Relaxed structures from a DFT study of interstitial Si in As2Te3 (C2/m)

They can include metastable forms and reference structures, such as a clean host or a free molecule. Learned potentials proposed many of the starting structures, and made any amorphous part.

A periodic cell (As40SiTe60), relaxed in r2SCAN+rVV10:
101
Lattice="-14.6132 0 -0.0479 -6.4507 10.0542 -9.9761 -6.4507 -10.0542 -9.9761" pbc="T T T"
Te -14.826 -0.001 -19.648
As -17.371 0.013 -18.566
Te -12.654 -2.054 -17.061
Te -19.963 -0.003 -17.097
Te -12.644 1.992 -17.048
Te -23.716 -0.035 -16.67
Te -16.374 -1.975 -16.62
Te -16.443 2.007 -16.65
As -11.634 -4.112 -15.602
As -18.82 -1.977 -15.598
As -11.533 -0.024 -15.558
As -18.875 2.006 -15.574
As -11.533 4.015 -15.559
As -22.469 -2.017 -14.473
As -22.43 1.997 -14.454
As -15.126 -4.012 -14.434
As -15.065 -0.016 -14.38
As -15.081 4.03 -14.418
Si -22.473 -6.05 -13.967
Te -17.55 -3.981 -13.364
Te -17.52 -0.007 -13.384
Te -10.252 1.998 -13.371
Te -17.532 4.009 -13.411
Te -10.257 6.038 -13.367
Te -10.315 -6.051 -13.298
Te -10.271 -2.028 -13.346
Te -21.334 4.015 -12.955
Te -14.08 -6.038 -12.935
Te -21.313 -4.02 -12.928
Te -14.003 -1.999 -12.854
Te -21.351 -0.027 -12.943
Te -14.005 2.028 -12.877
Te -14.036 6.035 -12.894
As -16.683 -6.098 -11.556
As -16.594 2.01 -11.514
As -16.577 6.07 -11.467
As -9.335 8.098 -11.472
As -9.366 -8.07 -11.381
As -9.388 -4.075 -11.39
As -16.534 -2.028 -11.369
As -9.298 -0.045 -11.427
As -9.286 4.059 -11.426
Te -19.157 1.986 -10.42
Te -19.179 6.043 -10.438
Te -11.921 -8.065 -10.281
Te -19.187 -5.99 -10.301
Te -11.883 -3.999 -10.296
Te -19.12 -1.995 -10.327
Te -11.827 0.026 -10.285
Te -11.818 4.023 -10.288
Te -11.871 8.012 -10.315
Te -15.682 -8.039 -9.761
Te -15.697 4.028 -9.776
Te -15.631 -4.004 -9.665
Te -8.352 -2.038 -9.689
Te -15.63 0.04 -9.692
Te -8.308 2.011 -9.719
Te -8.311 6.063 -9.744
Te -15.654 8.043 -9.733
Te -8.386 -6.047 -9.642
As -18.286 3.999 -8.787
As -18.216 8.124 -8.766
As -18.136 0.015 -8.652
As -18.2 -8.013 -8.639
As -10.917 -6.076 -8.552
As -18.172 -4.033 -8.624
As -10.867 -2.03 -8.593
As -10.807 2.017 -8.614
As -10.822 6.093 -8.625
Te -6.332 -0.054 -7.206
Te -6.352 4.061 -7.228
Te -13.523 -6.04 -7.115
Te -6.186 -4.014 -7.1
Te -13.482 -1.977 -7.094
Te -13.393 6.062 -7.109
Te -13.379 2.017 -7.038
Te -17.26 -6.044 -6.684
Te -17.308 6.065 -6.699
Te -9.979 -4.044 -6.643
Te -17.288 -1.961 -6.632
Te -9.879 -0.011 -6.598
Te -9.829 4.044 -6.596
Te -17.513 2.008 -6.54
As -15.714 3.872 -6.351
As -12.43 -4.016 -5.622
As -5.15 -1.974 -5.617
As -12.313 -0.018 -5.549
As -6.087 2.009 -5.525
As -12.242 4.045 -5.542
As -8.536 2.038 -4.653
As -15.977 -4.01 -4.478
As -8.697 -1.994 -4.481
As -16.14 0.033 -4.549
Te -11.129 -2.017 -3.416
Te -3.888 0.015 -3.322
Te -11.315 2.044 -3.272
Te -14.936 -1.98 -2.995
Te -7.637 0.011 -2.961
Te -14.955 1.967 -2.891
As -10.217 0.115 -1.592
Te -12.758 0.009 -0.377

A periodic cell (As20SiTe30), relaxed in r2SCAN+rVV10:
51
Lattice="-0.8559 0 9.9521 7.3066 -10.0542 0.0239 7.3066 10.0542 0.0239" pbc="T T T"
Te 5.491 -2.017 0.334
Te 5.454 2.061 0.267
Te 5.442 5.969 0.279
Te 5.501 -6.027 0.402
Te 12.783 -0.02 0.414
As 2.997 2.101 1.341
As 10.197 -3.929 1.403
As 2.895 -2.109 1.464
As 10.253 0.006 1.451
As 10.292 3.979 1.478
Te 7.564 0.048 2.74
Te 7.612 7.427 2.704
Te 7.6 -3.853 2.787
Te 7.63 -7.645 2.923
Te 7.655 3.906 2.955
Te 3.898 -4.09 3.444
Te 11.066 -1.975 3.38
Te 3.821 0.018 3.396
Te 3.857 4.136 3.392
Te 11.138 1.94 3.458
As 6.994 9.676 3.747
As 8.706 -5.679 4.35
As 8.574 -1.871 4.257
Si 1.629 0.741 4.307
As 8.669 1.887 4.337
As 8.786 5.775 4.483
As 4.938 1.969 5.535
As 5.239 -6.05 5.734
As 5.101 -2.069 5.657
As 5.168 6.016 5.668
As 12.377 -0.023 5.798
Te 2.376 1.927 6.492
Te 10.034 -3.934 6.654
Te 2.67 -2.065 6.684
Te 10.096 3.98 6.681
Te 9.877 0.019 6.867
Te 6.094 0.049 7.021
Te 6.115 3.936 7.043
Te 6.277 -3.999 7.13
Te 6.227 -8.094 7.208
Te 6.198 8.045 7.197
As 3.683 -4.049 8.582
As 10.934 -1.952 8.573
As 3.602 -0.142 8.634
As 3.597 4.142 8.577
As 10.941 1.961 8.659
Te 8.386 -6.001 9.653
Te 8.4 -1.983 9.679
Te 8.411 2.061 9.71
Te 8.505 5.971 9.688
Te 1.094 -0.058 9.753

A periodic cell (As20SiTe30), relaxed in r2SCAN+rVV10:
51
Lattice="-0.8559 0 9.9521 7.3066 -10.0542 0.0239 7.3066 10.0542 0.0239" pbc="T T T"
Te 5.416 -2.058 0.279
Te 5.421 2.037 0.278
Te 5.424 -6.019 0.36
Te 12.756 -0.013 0.408
Te 5.419 5.995 0.359
As 2.866 -1.948 1.343
As 2.871 1.915 1.342
As 10.185 -4.137 1.409
As 10.186 4.103 1.407
As 10.27 -0.013 1.72
Te 7.553 -8.09 2.795
Te 7.562 -4.053 2.809
Te 7.569 4.019 2.807
Te 7.551 8.06 2.798
Te 7.628 -0.017 2.861
Te 3.748 -0.014 3.294
Te 3.774 -4.012 3.364
Te 11.067 -2.062 3.434
Te 11.063 2.039 3.432
Te 3.769 3.978 3.365
As 8.589 -6.073 4.236
As 8.594 6.042 4.233
As 1.322 -0.015 4.274
As 8.631 -2.225 4.389
As 8.633 2.198 4.394
As 5.135 -2.224 5.583
As 5.134 2.19 5.585
As 5.179 -6.069 5.744
As 12.447 -0.014 5.706
As 5.175 6.043 5.735
Te 2.704 -2.066 6.547
Te 2.702 2.04 6.546
Te 9.996 -4.007 6.619
Te 10.001 3.986 6.618
Te 10.022 -0.014 6.695
Te 6.139 -0.011 7.119
Te 6.212 -8.089 7.187
Te 6.206 -4.045 7.167
Te 6.202 4.022 7.162
Te 6.211 8.057 7.18
As 3.495 -0.016 8.258
As 3.59 -4.136 8.575
As 10.897 -1.949 8.64
As 10.903 1.921 8.639
As 3.586 4.108 8.569
Te 8.351 -6.02 9.617
Te 1.006 -0.017 9.576
Te 8.353 5.997 9.622
Te 8.349 -2.064 9.705
Te 8.353 2.038 9.698
Si 6.455 -0.011 9.968

A periodic cell (As20SiTe30, charge +1, atomic moments summing to 0.5 μB), relaxed in r2SCAN+rVV10:
51
Lattice="-0.8559 0 9.9521 7.3066 -10.0542 0.0239 7.3066 10.0542 0.0239" pbc="T T T"
Si 7.304 -4.026 0.027
Te 5.369 -6.04 0.318
Te 5.382 -1.999 0.307
Te 12.715 0.04 0.373
Te 5.407 1.978 0.351
Te 5.45 6.039 0.362
As 2.852 -2.054 1.405
As 10.187 0.075 1.429
As 2.882 1.931 1.412
As 10.146 4.065 1.432
As 10.341 -4.022 1.624
Te 7.556 -8.026 2.818
Te 7.559 -0.024 2.811
Te 7.531 4.029 2.82
Te 7.535 8.037 2.814
Te 7.576 -4.031 2.92
Te 3.706 -4.022 3.34
Te 11.098 -1.987 3.422
Te 3.735 -0.024 3.376
Te 11.037 2.033 3.397
Te 3.799 3.996 3.408
As 1.249 0.004 4.237
As 8.553 1.998 4.258
As 8.574 6.035 4.326
As 8.658 -6.145 4.367
As 8.653 -1.906 4.361
As 5.106 -6.143 5.638
As 5.103 -1.903 5.639
As 5.207 2.005 5.741
As 5.18 6.031 5.677
As 12.508 0.009 5.764
Te 2.659 -1.985 6.578
Te 10.024 -0.019 6.629
Te 2.721 2.036 6.605
Te 9.966 3.997 6.598
Te 10.048 -4.019 6.66
Te 6.181 -4.024 7.086
Te 6.202 -8.025 7.187
Te 6.204 -0.02 7.184
Te 6.224 4.03 7.188
Te 6.223 8.036 7.182
As 3.419 -4.027 8.375
As 10.916 -2.05 8.595
As 3.575 0.084 8.569
As 10.875 1.936 8.593
As 3.602 4.068 8.57
Te 1.051 0.039 9.625
Te 8.31 6.037 9.64
Te 8.38 -6.047 9.692
Te 8.386 -2.007 9.689
Te 8.347 1.976 9.652

A periodic cell (As20SiTe30, charge +3, atomic moments summing to 0.6 μB), relaxed in r2SCAN+rVV10:
51
Lattice="-0.8559 0 9.9521 7.3066 -10.0542 0.0239 7.3066 10.0542 0.0239" pbc="T T T"
Te 5.354 1.957 0.348
Te 5.42 -6.017 0.364
Te 5.428 -2.027 0.362
Te 12.654 0.049 0.369
Te 5.337 6.036 0.396
As 9.993 -4.024 1.048
As 2.936 -2.085 1.394
As 10.123 0.191 1.38
As 2.821 1.823 1.353
As 10.233 4.098 1.416
Te 7.471 -4.02 2.741
Te 7.458 -7.984 2.771
Te 7.469 -0.065 2.784
Te 7.502 4.103 2.895
Te 7.51 7.957 2.878
Si 5.237 6.031 3.122
Te 3.79 -4.025 3.337
Te 11.076 -1.863 3.445
Te 3.58 0.034 3.42
Te 10.887 1.976 3.438
Te 3.763 3.874 3.421
As 8.497 -5.955 4.229
As 8.512 -2.099 4.239
As 1.097 0.061 4.253
As 8.413 1.942 4.288
As 8.696 6.033 4.393
As 5.317 1.969 5.74
As 5.362 -6.013 5.78
As 5.365 -2.035 5.781
As 12.623 0.043 5.77
As 5.245 6.036 5.858
Te 10.046 -4.02 6.548
Te 2.864 -2.003 6.547
Te 10.107 0.029 6.646
Te 2.806 1.982 6.625
Te 10.167 4.014 6.573
Te 6.305 3.955 7.236
Te 6.307 8.112 7.241
Te 6.298 -8.027 7.291
Te 6.328 -4.027 7.308
Te 6.303 -0.017 7.283
As 3.609 -4.021 8.494
As 10.859 -1.837 8.521
As 3.555 3.846 8.496
As 3.626 -0.045 8.562
As 10.922 2.054 8.59
Te 8.328 -6.101 9.522
Te 8.326 -1.946 9.525
Te 1.065 -0.09 9.585
Te 8.363 2.101 9.607
Te 8.403 6.034 9.629

A periodic cell (As20SiTe30, charge +3, atomic moments summing to 0.6 μB), relaxed in r2SCAN+rVV10:
51
Lattice="-0.8559 0 9.9521 7.3066 -10.0542 0.0239 7.3066 10.0542 0.0239" pbc="T T T"
Te 5.274 -6.024 0.142
Te 5.371 -2.064 0.286
Te 12.676 0.067 0.309
Te 5.449 1.97 0.382
Te 5.44 6.081 0.377
As 2.808 -2.09 1.296
As 10.116 0.086 1.321
As 2.945 1.913 1.534
As 10.055 4.025 1.462
Si 7.385 -6.03 1.552
As 10.248 -3.911 1.559
Te 7.523 4.032 2.764
Te 7.602 -0.003 2.854
Te 7.601 8.051 2.854
Te 7.629 -8.022 3.132
Te 7.622 -4.047 3.143
Te 3.721 -4.037 3.295
Te 3.87 -0.042 3.348
Te 11.029 2.031 3.314
Te 11.169 -1.963 3.377
Te 3.924 4.029 3.431
As 8.585 2.041 4.268
As 8.584 6.015 4.277
As 1.522 -0.261 4.45
As 8.823 -1.747 4.473
As 8.937 -6.039 4.676
As 5.017 -6.034 5.591
As 5.05 1.937 5.581
As 5.058 6.115 5.598
As 5.114 -2.008 5.66
As 12.428 0.003 5.692
Te 2.601 -1.982 6.562
Te 9.914 -0.019 6.581
Te 2.668 2.006 6.638
Te 9.898 4.025 6.604
Te 9.975 -4.011 6.667
Te 6.086 -8.012 7.117
Te 6.079 -4.049 7.112
Te 6.17 -0.022 7.093
Te 6.113 4.023 7.104
Te 6.17 8.079 7.111
As 3.462 -3.918 8.402
As 10.769 1.915 8.43
As 3.841 4.023 8.538
As 10.916 -1.994 8.693
As 3.618 -0.007 8.669
Te 8.277 1.986 9.607
Te 8.278 6.066 9.608
Te 8.288 -6.028 9.703
Te 8.373 -2.051 9.701
Te 1.074 0.053 9.674

A periodic cell (As20SiTe30, charge +4), relaxed in HSE06:
51
Lattice="-0.8559 0 9.9521 7.3066 -10.0542 0.0239 7.3066 10.0542 0.0239" pbc="T T T"
Te 5.306 -6.003 0.184
Te 5.359 -1.931 0.263
Si 10.111 3.931 0.311
Te 12.689 -0.044 0.394
Te 5.408 2.106 0.359
Te 5.406 5.969 0.392
As 10.169 -4.095 1.37
As 2.917 -1.703 1.409
As 10.204 -0.241 1.39
As 2.84 2.19 1.361
Te 7.458 -7.97 2.649
Te 7.394 -4.075 2.563
Te 7.325 -0.182 2.616
As 9.837 3.92 2.637
Te 7.576 8.166 3.041
Te 3.699 0.098 3.311
Te 7.364 3.811 3.266
Te 3.74 -3.973 3.448
Te 10.844 -2.041 3.366
Te 3.535 4.082 3.367
Te 10.675 1.756 3.857
As 8.34 -5.982 4.149
As 8.312 -2.131 4.095
As 1.229 0.246 4.217
As 8.082 1.543 4.452
As 8.79 6.562 4.733
As 5.216 -6.081 5.731
As 5.134 -2.005 5.655
As 12.869 -0.073 5.81
As 5.399 2.018 5.855
As 5.559 6.016 5.863
Te 2.622 -1.887 6.516
Te 10.336 -0.138 6.5
Te 2.891 2.082 6.516
Te 10.354 -3.994 6.559
Te 10.081 3.991 6.613
Te 6.107 -3.997 7.173
Te 6.189 -0.131 7.228
Te 6.296 -8.046 7.27
Te 6.408 3.991 7.394
Te 6.452 8.042 7.376
As 3.541 -4.012 8.419
As 10.92 1.757 8.403
As 3.665 4.072 8.494
As 10.999 -2.165 8.615
As 3.635 0.22 8.673
Te 8.327 1.798 9.351
Te 8.438 -5.999 9.529
Te 8.448 -2.062 9.54
Te 8.238 6.07 9.539
Te 1.074 0.11 9.632

A periodic cell (As20SiTe30, charge +3, net moment 1 μB), relaxed in HSE06:
51
Lattice="-0.8559 0 9.9521 7.3066 -10.0542 0.0239 7.3066 10.0542 0.0239" pbc="T T T"
Te 5.488 6.018 0.346
Te 5.402 -6.003 0.373
Te 5.407 -2.103 0.365
Te 12.693 0.062 0.39
Te 5.408 1.912 0.351
As 8.813 -4.035 0.907
As 2.889 -2.133 1.412
As 10.213 0.205 1.433
As 2.944 1.75 1.439
As 10.192 4.077 1.427
Si 10.918 -4.036 2
Te 7.429 4.01 2.582
Te 7.45 8.017 2.619
Te 7.482 -0.044 2.805
Te 7.563 -8.038 2.923
Te 3.534 -4.056 3.411
Te 7.469 -4.059 3.412
Te 3.625 -0.058 3.398
Te 10.864 1.999 3.424
Te 3.873 3.957 3.436
Te 11.107 -1.978 3.467
As 8.325 6 4.122
As 1.13 -0.118 4.194
As 8.359 2.056 4.165
As 8.649 -1.86 4.405
As 8.775 -6.245 4.516
As 5.414 -6.05 5.847
As 5.398 -2.042 5.847
As 12.738 -0.028 5.842
As 5.388 2.004 5.801
As 5.363 6.017 5.84
Te 2.909 -2.037 6.578
Te 10.234 -0.001 6.578
Te 2.886 1.983 6.552
Te 10.226 3.993 6.586
Te 10.201 -4.035 6.651
Te 6.374 -8.075 7.324
Te 6.367 -4.044 7.339
Te 6.351 0 7.307
Te 6.314 3.985 7.323
Te 6.334 8.037 7.337
As 3.613 -4.059 8.503
As 10.898 -1.915 8.533
As 3.584 3.936 8.512
As 3.675 -0.156 8.648
As 10.973 2.102 8.64
Te 8.287 -6.236 9.435
Te 8.279 -1.832 9.396
Te 1.141 -0.067 9.628
Te 8.438 2.039 9.623
Te 8.427 6.004 9.608

A periodic cell (As20SiTe30, charge +2), relaxed in HSE06:
51
Lattice="-0.8559 0 9.9521 7.3066 -10.0542 0.0239 7.3066 10.0542 0.0239" pbc="T T T"
Te 5.4 -6.003 0.375
Te 5.412 -2.105 0.368
Te 12.701 0.044 0.418
Te 5.433 1.93 0.371
Te 5.462 6.025 0.405
As 8.674 -4.042 0.816
As 2.9 -2.12 1.409
As 10.198 0.149 1.417
As 2.95 1.798 1.426
As 10.198 4.067 1.433
Si 10.782 -4.033 1.939
Te 7.415 4.015 2.602
Te 7.443 8.027 2.641
Te 7.436 -0.04 2.729
Te 7.535 -8.028 2.874
Te 3.525 -4.061 3.43
Te 3.615 -0.021 3.392
Te 10.841 1.963 3.413
Te 3.755 3.998 3.435
Te 10.962 -2.017 3.472
Te 7.272 -4.073 3.563
As 8.334 2.02 4.137
As 8.322 6.006 4.136
As 1.122 -0.079 4.181
As 8.499 -1.88 4.402
As 8.649 -6.188 4.509
As 12.77 -0.021 5.848
As 5.435 1.992 5.818
As 5.437 6.016 5.81
As 5.461 -6.075 5.888
As 5.46 -2.02 5.89
Te 10.277 -4.037 6.63
Te 2.965 -2.016 6.559
Te 10.277 -0.023 6.612
Te 2.947 1.996 6.596
Te 10.268 3.97 6.582
Te 6.413 3.991 7.276
Te 6.426 8.031 7.29
Te 6.396 -8.108 7.361
Te 6.385 -4.049 7.377
Te 6.39 0.026 7.353
As 3.62 -4.063 8.521
As 10.971 -1.929 8.545
As 3.643 3.948 8.486
As 3.694 -0.115 8.643
As 10.97 2.066 8.635
Te 8.381 -1.877 9.341
Te 8.381 -6.208 9.361
Te 1.158 -0.065 9.631
Te 8.437 2.033 9.624
Te 8.418 6.007 9.63

A periodic cell (As20SiTe30, charge +1, net moment 1 μB), relaxed in HSE06:
51
Lattice="-0.8559 0 9.9521 7.3066 -10.0542 0.0239 7.3066 10.0542 0.0239" pbc="T T T"
Te 5.424 -2.081 0.243
Te 5.361 -6.078 0.323
Te 12.7 0 0.363
Te 5.433 2.01 0.36
Te 5.475 6.088 0.425
As 2.875 2.093 1.349
As 10.244 -3.961 1.433
As 2.996 -2.175 1.384
As 10.195 -0.034 1.431
As 10.126 3.865 1.426
Te 7.409 -7.933 2.443
Te 7.486 -3.826 2.517
Te 7.575 0.001 2.782
Te 7.566 3.923 2.853
Te 7.644 7.912 2.978
Te 3.799 -4.116 3.332
Te 4.024 -0.058 3.334
Te 11.032 1.976 3.343
Te 10.998 -1.994 3.409
Te 3.46 4.06 3.472
As 8.234 -5.936 3.98
As 8.512 -2.025 4.2
As 8.6 1.956 4.299
As 8.69 5.832 4.334
Si 1.854 -0.682 4.358
As 0.65 1.279 4.869
As 5.061 -1.992 5.544
As 5.124 1.967 5.619
As 5.314 6.06 5.73
As 5.144 -6.083 5.788
As 12.635 0.072 5.869
Te 2.545 -1.935 6.479
Te 9.984 3.961 6.606
Te 10.182 -4.025 6.655
Te 10.118 -0.053 6.666
Te 2.77 2.078 6.74
Te 6.181 -0.049 6.993
Te 6.09 -3.977 7.106
Te 6.281 3.996 7.105
Te 6.32 8.067 7.229
Te 6.091 -8.001 7.469
As 10.89 -2.032 8.531
As 3.577 -4.188 8.646
As 3.594 0.115 8.612
As 10.804 1.872 8.622
As 3.759 4.131 8.652
Te 8.425 -2.035 9.619
Te 8.502 -5.984 9.653
Te 1.12 0.026 9.668
Te 8.265 1.939 9.711
Te 8.387 5.993 9.714

A periodic cell (As20SiTe30), relaxed in HSE06:
51
Lattice="-0.8559 0 9.9521 7.3066 -10.0542 0.0239 7.3066 10.0542 0.0239" pbc="T T T"
Te 5.443 -2.036 0.313
Te 5.503 2.043 0.261
Te 5.287 -6.07 0.362
Te 12.675 0.076 0.421
Te 5.52 6.158 0.37
As 2.947 -1.965 1.221
As 10.338 -3.962 1.393
As 3.072 2.076 1.378
As 10.094 3.917 1.352
As 10.255 0.023 1.515
Te 7.379 -0.058 2.817
Te 7.328 4.107 2.848
Te 7.767 -8.108 3.05
Te 7.709 -4.024 2.969
Te 7.681 8.041 3.043
Te 3.829 -3.962 3.451
Te 11.079 -1.899 3.512
Te 4.02 -0.058 3.49
Te 3.964 4.051 3.477
Te 10.721 2.081 3.609
As 5.295 -6.192 3.756
As 8.593 -1.934 4.332
As 8.828 -6.063 4.447
As 8.605 5.922 4.356
As 1.57 -0.049 4.452
As 7.447 2.02 4.479
As 5.017 2.001 5.267
As 5.156 -1.992 5.677
As 12.278 -0.003 5.691
As 5.128 6.087 5.699
Si 4.998 -6.05 6.114
Te 10.016 -3.981 6.71
Te 2.737 -1.999 6.673
Te 9.897 0 6.756
Te 9.875 4.029 6.766
Te 2.36 2.066 6.924
Te 6.121 4.007 7.002
Te 6.125 0.074 7.056
Te 6.203 -4.082 7.184
Te 6.123 8.144 7.178
Te 6.023 -8.079 7.253
As 3.643 0.12 8.422
As 3.646 3.949 8.381
As 3.618 -4.033 8.592
As 10.796 1.956 8.572
As 10.98 -1.97 8.666
Te 1.161 0.069 9.71
Te 8.294 1.986 9.742
Te 8.412 6.107 9.662
Te 8.524 -5.994 9.788
Te 8.444 -2.01 9.802

A periodic cell (As20SiTe30, charge +4), relaxed in DD-RSH-CAM:
51
Lattice="-0.8559 0 9.9521 7.3066 -10.0542 0.0239 7.3066 10.0542 0.0239" pbc="T T T"
Te 5.323 -6.029 0.14
Te 5.364 -1.952 0.278
Te 12.679 -0.064 0.334
Si 10.113 3.986 0.293
Te 5.407 2.116 0.383
Te 5.391 5.955 0.371
As 10.124 -4.126 1.38
As 2.884 -1.767 1.403
As 10.184 -0.233 1.407
As 2.814 2.145 1.361
Te 7.425 -8.017 2.619
Te 7.413 -4.052 2.604
As 9.875 3.996 2.634
Te 7.495 -0.098 2.889
Te 7.581 8.097 3.043
Te 10.936 -2.08 3.336
Te 3.682 0.078 3.306
Te 7.453 3.87 3.362
Te 3.517 4.032 3.376
Te 3.804 -3.913 3.504
Te 10.962 1.83 3.646
As 8.311 -6.029 4.152
As 8.44 -2.181 4.204
As 1.203 0.205 4.216
As 8.524 1.586 4.654
As 8.807 6.502 4.777
As 5.187 -6.055 5.681
As 5.214 -1.969 5.656
As 12.651 -0.082 5.716
As 5.382 2.038 5.809
As 5.424 5.988 5.804
Te 2.685 -1.859 6.515
Te 10.13 -0.143 6.511
Te 2.874 2.044 6.529
Te 10.223 -4.04 6.556
Te 10.041 4.001 6.589
Te 6.2 -8.087 7.191
Te 6.15 -3.986 7.161
Te 6.25 -0.062 7.233
Te 6.326 8.04 7.279
Te 6.345 4.007 7.37
As 3.57 -3.919 8.407
As 10.892 1.815 8.403
As 3.608 4.039 8.489
As 10.948 -2.194 8.643
As 3.649 0.212 8.672
Te 8.278 1.841 9.402
Te 8.369 -6.028 9.531
Te 8.255 6.131 9.453
Te 8.379 -2.081 9.589
Te 1.069 0.073 9.593

A periodic cell (As20SiTe30, charge +3, net moment 1 μB), relaxed in DD-RSH-CAM:
51
Lattice="-0.8559 0 9.9521 7.3066 -10.0542 0.0239 7.3066 10.0542 0.0239" pbc="T T T"
Te 5.508 6.02 0.338
Te 5.414 -6.001 0.382
Te 5.419 -2.108 0.374
Te 12.706 0.06 0.398
Te 5.426 1.916 0.358
As 8.794 -4.038 0.92
As 2.88 -2.126 1.418
As 10.197 0.181 1.436
As 2.932 1.775 1.443
As 10.182 4.07 1.433
Si 10.919 -4.035 1.993
Te 7.418 4.012 2.576
Te 7.44 8.019 2.614
Te 7.477 -0.048 2.789
Te 7.562 -8.03 2.906
Te 3.534 -4.056 3.428
Te 7.446 -4.063 3.43
Te 3.629 -0.059 3.407
Te 10.865 2.001 3.434
Te 3.889 3.951 3.438
Te 11.117 -1.971 3.47
As 8.312 6.001 4.137
As 1.118 -0.113 4.202
As 8.344 2.054 4.173
As 8.644 -1.858 4.417
As 8.775 -6.244 4.525
As 5.419 -6.05 5.835
As 5.401 -2.041 5.835
As 12.751 -0.025 5.824
As 5.399 2.001 5.784
As 5.361 6.017 5.826
Te 2.885 1.972 6.549
Te 10.188 -4.034 6.646
Te 2.9 -2.036 6.571
Te 10.234 0.007 6.57
Te 10.219 3.991 6.577
Te 6.386 -8.075 7.329
Te 6.373 -4.043 7.343
Te 6.365 -0.001 7.31
Te 6.318 3.984 7.323
Te 6.337 8.036 7.339
As 3.623 -4.059 8.503
As 10.912 -1.915 8.531
As 3.6 3.931 8.508
As 3.684 -0.148 8.643
As 10.979 2.096 8.635
Te 8.285 -6.251 9.437
Te 8.277 -1.822 9.396
Te 1.13 -0.066 9.627
Te 8.424 2.038 9.621
Te 8.412 6.004 9.601

A periodic cell (As20SiTe30, charge +2), relaxed in DD-RSH-CAM:
51
Lattice="-0.8559 0 9.9521 7.3066 -10.0542 0.0239 7.3066 10.0542 0.0239" pbc="T T T"
Te 5.412 -6 0.385
Te 5.428 -2.111 0.378
Te 12.709 0.035 0.427
Te 5.447 1.944 0.379
Te 5.484 6.025 0.393
As 8.657 -4.044 0.84
As 2.893 -2.117 1.422
As 10.18 0.127 1.418
As 2.936 1.822 1.426
As 10.186 4.064 1.446
Si 10.789 -4.034 1.935
Te 7.404 4.016 2.603
Te 7.43 8.032 2.637
Te 7.432 -0.041 2.708
Te 7.544 -8.024 2.854
Te 3.629 -0.019 3.403
Te 10.846 1.966 3.426
Te 3.78 3.985 3.437
Te 3.542 -4.061 3.459
Te 10.972 -2.005 3.476
Te 7.266 -4.078 3.551
As 8.323 2.016 4.146
As 8.32 6.011 4.148
As 1.119 -0.078 4.191
As 8.489 -1.879 4.404
As 8.657 -6.193 4.518
As 12.775 -0.018 5.836
As 5.444 1.987 5.803
As 5.431 6.019 5.805
As 5.461 -6.078 5.872
As 5.462 -2.021 5.874
Te 10.256 -4.034 6.62
Te 2.958 -2.015 6.56
Te 10.264 -0.011 6.597
Te 2.939 1.984 6.587
Te 10.258 3.965 6.579
Te 6.417 3.99 7.282
Te 6.433 8.036 7.298
Te 6.4 -8.108 7.369
Te 6.389 -4.052 7.375
Te 6.396 0.024 7.357
As 3.622 -4.063 8.521
As 10.988 -1.927 8.533
As 3.664 3.944 8.482
As 3.701 -0.108 8.648
As 10.971 2.058 8.64
Te 8.378 -1.864 9.336
Te 8.381 -6.222 9.361
Te 1.142 -0.065 9.626
Te 8.416 2.034 9.617
Te 8.394 6.005 9.618

A periodic cell (As20SiTe30, charge +1, net moment 1 μB), relaxed in DD-RSH-CAM:
51
Lattice="-0.8559 0 9.9521 7.3066 -10.0542 0.0239 7.3066 10.0542 0.0239" pbc="T T T"
Te 5.376 -6.078 0.331
Te 5.445 -2.078 0.254
Te 12.71 -0.008 0.37
Te 5.443 2.009 0.366
Te 5.492 6.096 0.437
As 2.862 2.093 1.344
As 10.235 -3.963 1.437
As 2.984 -2.164 1.38
As 10.185 -0.036 1.437
As 10.116 3.878 1.435
Te 7.383 -7.948 2.418
Te 7.478 -3.83 2.512
Te 7.575 0.004 2.787
Te 7.564 3.93 2.861
Te 7.645 7.925 2.96
Te 3.816 -4.113 3.337
Te 4.039 -0.058 3.339
Te 11.004 -1.997 3.419
Te 11.046 1.978 3.352
Te 3.453 4.052 3.487
As 8.211 -5.959 3.987
As 8.507 -2.031 4.221
As 8.606 1.964 4.323
Si 1.847 -0.671 4.367
As 8.697 5.84 4.355
As 0.647 1.298 4.882
As 5.057 -1.997 5.529
As 5.123 1.958 5.601
As 5.322 6.058 5.717
As 5.137 -6.077 5.765
As 12.642 0.077 5.846
Te 2.531 -1.949 6.493
Te 10.178 -4.028 6.643
Te 9.963 3.965 6.606
Te 10.108 -0.053 6.656
Te 2.765 2.08 6.75
Te 6.181 -0.056 7
Te 6.1 -3.982 7.107
Te 6.292 3.99 7.106
Te 6.325 8.069 7.232
Te 6.089 -7.998 7.462
As 10.903 -2.034 8.528
As 3.595 -4.179 8.636
As 3.612 0.098 8.6
As 10.809 1.877 8.623
As 3.776 4.13 8.647
Te 8.496 -5.98 9.638
Te 8.413 -2.038 9.614
Te 1.111 0.021 9.654
Te 8.249 1.94 9.709
Te 8.381 5.994 9.705

A periodic cell (As20SiTe30), relaxed in DD-RSH-CAM:
51
Lattice="-0.8559 0 9.9521 7.3066 -10.0542 0.0239 7.3066 10.0542 0.0239" pbc="T T T"
Te 5.44 -2.03 0.322
Te 5.521 2.041 0.274
Te 5.303 -6.066 0.368
Te 12.688 0.084 0.427
Te 5.53 6.142 0.37
As 2.917 -1.976 1.23
As 10.314 -3.954 1.391
As 3.061 2.072 1.39
As 10.079 3.929 1.359
As 10.239 0.043 1.522
Te 7.363 -0.062 2.804
Te 7.318 4.114 2.831
Te 7.717 -4.024 2.959
Te 7.684 8.045 3.026
Te 7.773 -8.101 3.056
Te 3.845 -3.961 3.45
Te 11.098 -1.908 3.501
Te 4.021 -0.063 3.487
Te 3.974 4.049 3.473
Te 10.697 2.088 3.645
As 5.335 -6.204 3.73
As 8.599 -1.933 4.338
As 8.603 5.925 4.361
As 8.84 -6.064 4.487
As 1.568 -0.053 4.478
As 7.44 2.024 4.468
As 5.005 2.002 5.278
As 5.162 -1.987 5.666
As 12.281 -0.006 5.669
As 5.14 6.084 5.684
Si 5.008 -6.052 6.102
Te 10.015 -3.98 6.703
Te 2.73 -2.003 6.661
Te 9.894 -0.009 6.752
Te 9.876 4.03 6.755
Te 2.369 2.071 6.909
Te 6.135 4.002 7.01
Te 6.138 0.072 7.065
Te 6.21 -4.079 7.184
Te 6.129 8.142 7.173
Te 6.034 -8.087 7.251
As 3.652 0.097 8.449
As 3.659 3.971 8.414
As 3.613 -4.04 8.585
As 10.805 1.966 8.574
As 10.974 -1.964 8.661
Te 1.135 0.075 9.709
Te 8.274 1.987 9.737
Te 8.388 6.083 9.654
Te 8.507 -6.001 9.783
Te 8.422 -1.997 9.788
